Relaxed structures: CoBiTe

A uniaxial stress strained CoBiTe along [100]. Positive strain is tensile. Indices refer to the conventional cell of the ordered crystal (P2/m). The atoms and the rest of the lattice relaxed, so that the only stress is the imposed one.

CoBiTe (P2/m), relaxed in PBE (VASP):
{"group": "P2/m", "cell": {"a": 5.523, "b": 3.852, "c": 6.422, "beta": 93.56}, "sites": [["Bi", "2m", 0.276, 0, 0.8539], ["Co", "1b", 0, 0.5, 0], ["Co", "1g", 0.5, 0, 0.5], ["Te", "2n", 0.2291, 0.5, 0.3554]]}

CoBiTe (P2/m), -1.2% uniaxial strain along [100], relaxed in PBE (VASP):
{"group": "P2/m", "cell": {"a": 5.457, "b": 3.873, "c": 6.436, "beta": 93.43}, "sites": [["Bi", "2m", 0.2753, 0, 0.8534], ["Co", "1b", 0, 0.5, 0], ["Co", "1g", 0.5, 0, 0.5], ["Te", "2n", 0.229, 0.5, 0.3548]]}

CoBiTe (P2/m), +1.2% uniaxial strain along [100], relaxed in PBE (VASP):
{"group": "P2/m", "cell": {"a": 5.59, "b": 3.832, "c": 6.408, "beta": 93.69}, "sites": [["Bi", "2m", 0.2767, 0, 0.8544], ["Co", "1b", 0, 0.5, 0], ["Co", "1g", 0.5, 0, 0.5], ["Te", "2n", 0.2293, 0.5, 0.3558]]}

CoBiTe (P2/m), +2.4% uniaxial strain along [100], relaxed in PBE (VASP):
{"group": "P2/m", "cell": {"a": 5.656, "b": 3.811, "c": 6.398, "beta": 93.85}, "sites": [["Bi", "2m", 0.2774, 0, 0.8547], ["Co", "1b", 0, 0.5, 0], ["Co", "1g", 0.5, 0, 0.5], ["Te", "2n", 0.2297, 0.5, 0.3562]]}

CoBiTe (P2/m), +2.4% uniaxial strain along [100], other dimensions held, relaxed in PBE (VASP):
{"group": "P2/m", "cell": {"a": 5.656, "b": 3.852, "c": 6.423, "beta": 93.64}, "sites": [["Bi", "2m", 0.2766, 0, 0.8551], ["Co", "1b", 0, 0.5, 0], ["Co", "1g", 0.5, 0, 0.5], ["Te", "2n", 0.2308, 0.5, 0.3556]]}
